Computed properties of Ga2Bi2Te3 (R-3m)

This crystal was derived from Al2Bi2Te3 (R-3m; itself made from Bi4Te3 by substitution) by replacing Al by Ga.

How was it computed?
PBE+D3(BJ): plane-wave DFT (VASP), gave the structure

Computing times, on virtual CPUs of a shared server
Method | k-points | One run
PBE+D3(BJ) (VASP) | 11×11×11 | 3.5 min on 8 CPUs
One run is the wall time to compute the 7-atom cell from scratch, at fixed geometry with those k-points, plus any analysis of its bands, orbitals and charges, which differs between methods.

The density of states is a broadened average over interpolated bands, and can be 20% or more from the value at the Fermi level itself.

What does the calculation predict?
Formation energy (eV/atom): PBE+D3(BJ) gives −0.144
Volume per atom (Å³): PBE+D3(BJ) gives 28.03
Density of states at E_F (states/eV per atom): PBE+D3(BJ) gives 0.46

It has no band gap in PBE+D3(BJ), and the states at the Fermi level are mainly Te p and Bi p.

Where are the atoms?
The crystal is trigonal (R-3m). Its primitive cell in POSCAR format:
Ga2Bi2Te3
1.0
-2.0646 3.5759 0
2.0646 3.5759 0
2.0646 -1.192 -13.2863
Ga Te Bi
2 3 2
Direct
0.4205 0.2898 0.1307
0.5795 0.7102 0.8693
0 0 0
0.8288 0.5856 0.2431
0.1712 0.4144 0.7569
0.7153 0.1423 0.573
0.2847 0.8577 0.427